Relaxed structures: SrSm2Al2O7

The amount of N in SrSm2Al2O7 was varied, by putting it in place of one O atom (site 3 of 3) in cells of 24 and 12 atoms. In each cell the atoms and the lattice relaxed.

SrSm2Al2O7 (I4/mmm), spin-polarized, relaxed in BEEF-vdW (VASP):
{"group": "I4/mmm", "cell": {"a": 3.76, "c": 20.161}, "sites": [["Al", "4e", 0, 0, 0.4065], ["O", "2b", 0, 0, 0.5], ["O", "4e", 0, 0, 0.2982], ["O", "8g", 0, 0.5, 0.1024], ["Sm", "4e", 0, 0, 0.182], ["Sr", "2a", 0, 0, 0]]}

SrSm2Al2O7 (I4/mmm), spin-polarized, relaxed in vdW-DF2 (VASP):
{"group": "I4/mmm", "cell": {"a": 3.789, "c": 20.505}, "sites": [["Al", "4e", 0, 0, 0.4076], ["O", "2b", 0, 0, 0.5], ["O", "4e", 0, 0, 0.2975], ["O", "8g", 0, 0.5, 0.1023], ["Sm", "4e", 0, 0, 0.182], ["Sr", "2a", 0, 0, 0]]}

SrSm2Al2O7 (I4/mmm), spin-polarized, relaxed in HSE06 (our DFT code):
{"group": "I4/mmm", "cell": {"a": 3.712, "c": 19.824}, "sites": [["Al", "4e", 0, 0, 0.4062], ["O", "2b", 0, 0, 0.5], ["O", "4e", 0, 0, 0.2972], ["O", "8g", 0, 0.5, 0.1033], ["Sm", "4e", 0, 0, 0.1816], ["Sr", "2a", 0, 0, 0]]}

SrSm2Al2O7 (I4/mmm), spin-polarized, relaxed in HSE12s (our DFT code):
{"group": "I4/mmm", "cell": {"a": 3.692, "c": 19.781}, "sites": [["Al", "4e", 0, 0, 0.4065], ["O", "2b", 0, 0, 0.5], ["O", "4e", 0, 0, 0.2973], ["O", "8g", 0, 0.5, 0.1031], ["Sm", "4e", 0, 0, 0.1814], ["Sr", "2a", 0, 0, 0]]}

N substituting for O (site 3 of 3) in SrSm2Al2O7 (I4/mmm), 14.3% N, spin-polarized, relaxed in PBEsol (our DFT code):
12
Lattice="0 -3.7 0 -3.749 0 0 -1.8745 -1.85 -9.8997" pbc="T T T"
Al -3.749 -3.7 -8.06
O -3.749 -1.85 -7.859
N -1.875 -3.7 -7.808
Sm -1.875 -1.85 -6.302
O -3.749 -3.7 -5.817
O -1.875 -1.85 -3.995
Sm -3.749 -3.7 -3.599
O -1.875 -3.7 -2.063
O -3.749 -1.85 -2.055
Al -1.875 -1.85 -1.9
Sr -3.749 -3.7 -0.008
O -1.875 -1.85 -0.033

N substituting for O (site 3 of 3) in SrSm2Al2O7 (I4/mmm), 14.3% N, spin-polarized, relaxed in r2SCAN (VASP):
12
Lattice="0 -3.6549 0 -3.7353 0 0 -1.8677 -1.8275 -10.3002" pbc="T T T"
Al -3.735 -3.655 -8.515
N -1.868 -3.655 -8.199
O -3.735 -1.827 -8.188
Sm -1.868 -1.827 -6.456
O -3.735 -3.655 -5.966
O -1.868 -1.827 -4.119
Sm -3.735 -3.655 -3.707
O -1.868 -3.655 -2.12
O -3.735 -1.827 -2.107
Al -1.868 -1.827 -1.954
Sr -3.735 -3.655 -0.101
O -1.868 -1.827 -0.069
